Relaxed structures: FeMnSSe

Biaxial strain was applied to FeMnSSe in the (10-10) plane. Positive strain is tensile. Indices refer to the conventional cell of the ordered crystal (R3m). The atoms and the rest of the lattice relaxed, so that the only stress is the imposed one.

FeMnSSe (R3m), -2.4% biaxial strain in the (10-10) plane, spin-polarized, relaxed in PBEsol:
{"group": "Cm", "cell": {"a": 6.184, "b": 3.399, "c": 5.681, "beta": 109.95}, "sites": [["Fe", "2a", 0.0199, 0, 0.0656], ["Mn", "2a", 0.4872, 0, 0.4563], ["S", "2a", 0.2406, 0.5, 0.2204], ["Se", "2a", 0.2523, 0, 0.7576]]}

FeMnSSe (R3m), -1.2% biaxial strain in the (10-10) plane, spin-polarized, relaxed in PBEsol:
{"group": "Cm", "cell": {"a": 6.105, "b": 3.441, "c": 5.756, "beta": 110.06}, "sites": [["Fe", "2a", 0.021, 0, 0.0659], ["Mn", "2a", 0.4864, 0, 0.4566], ["S", "2a", 0.2403, 0.5, 0.2201], ["Se", "2a", 0.2523, 0, 0.7574]]}

FeMnSSe (R3m), +1.2% biaxial strain in the (10-10) plane, spin-polarized, relaxed in PBEsol:
{"group": "Cm", "cell": {"a": 5.965, "b": 3.524, "c": 5.904, "beta": 110.24}, "sites": [["Fe", "2a", 0.0233, 0, 0.0668], ["Mn", "2a", 0.4849, 0, 0.4575], ["S", "2a", 0.2395, 0.5, 0.2191], ["Se", "2a", 0.2522, 0, 0.7567]]}

FeMnSSe (R3m), +2.4% biaxial strain in the (10-10) plane, spin-polarized, relaxed in PBEsol:
{"group": "Cm", "cell": {"a": 5.901, "b": 3.566, "c": 5.974, "beta": 110.25}, "sites": [["Fe", "2a", 0.0253, 0, 0.0676], ["Mn", "2a", 0.4841, 0, 0.4582], ["S", "2a", 0.2397, 0.5, 0.2191], ["Se", "2a", 0.2509, 0, 0.7551]]}

FeMnSSe (R3m), +2.4% biaxial strain in the (10-10) plane, other dimensions held, spin-polarized, relaxed in PBEsol:
{"group": "Cm", "cell": {"a": 6.032, "b": 3.566, "c": 5.955, "beta": 109.73}, "sites": [["Fe", "2a", 0.4746, 0.5, 0.9317], ["Mn", "2a", 0.0149, 0.5, 0.5423], ["S", "2a", 0.2603, 0, 0.782], ["Se", "2a", 0.2502, 0.5, 0.2441]]}
